Relaxed structures: KMgAs

Films of KMgAs with (100) faces were cut to different thicknesses. Each has the bulk's composition, and bare surfaces. Indices refer to the conventional cell of the ordered crystal (P4/nmm). The in-plane lattice was held at the bulk's, and all atoms relaxed.

KMgAs (P4/nmm), relaxed in PBE (VASP):
{"group": "P4/nmm", "origin": 2, "cell": {"a": 4.577, "c": 7.869}, "sites": [["As", "2c", 0.25, 0.25, 0.8086], ["K", "2c", 0.25, 0.25, 0.3556], ["Mg", "2a", 0.25, 0.75, 0]]}

The (100) surface of KMgAs (P4/nmm), 4.6 Å film, relaxed in PBE (VASP):
6
Lattice="4.577 0 0 0 7.8685 0 0 0 15.2885" pbc="T T F"
K 2.289 4.173 5.856
As 0 6.069 7.217
Mg 0 0.846 7.305
Mg 2.289 7.022 7.984
As 2.289 1.8 8.072
K 0 3.696 9.433

The (100) surface of KMgAs (P4/nmm), 6.9 Å film, relaxed in PBE (VASP):
9
Lattice="4.577 0 0 0 7.8685 0 0 0 17.577" pbc="T T F"
K 2.289 4.948 6.401
As 2.289 1.398 6.464
Mg 0 0.252 6.679
K 0 2.865 8.789
As 0 6.269 8.789
Mg 2.289 7.851 8.789
Mg 0 0.252 10.898
As 2.289 1.398 11.113
K 2.289 4.948 11.176

The (100) surface of KMgAs (P4/nmm), 9.2 Å film, relaxed in PBE (VASP):
12
Lattice="4.577 0 0 0 7.8685 0 0 0 19.8655" pbc="T T F"
K 2.289 5.087 6.394
Mg 0 0.513 6.692
As 2.289 1.721 6.652
As 0 6.432 8.611
Mg 2.289 0.084 8.788
K 0 2.921 8.973
K 2.289 4.948 10.893
Mg 0 7.784 11.078
As 2.289 1.436 11.254
As 0 6.147 13.213
Mg 2.289 7.355 13.174
K 0 2.781 13.472

The (100) surface of KMgAs (P4/nmm), 11.4 Å film, relaxed in PBE (VASP):
15
Lattice="4.577 0 0 0 7.8685 0 0 0 22.1541" pbc="T T F"
K 2.289 4.935 6.407
As 2.289 1.498 6.536
Mg 0 0.321 6.669
As 0 6.292 8.698
Mg 2.289 7.837 8.75
K 0 2.823 8.888
As 2.289 1.393 11.077
K 2.289 5.058 11.077
Mg 0 7.792 11.077
K 0 2.823 13.266
Mg 2.289 7.837 13.404
As 0 6.292 13.456
Mg 0 0.321 15.485
As 2.289 1.498 15.618
K 2.289 4.935 15.747
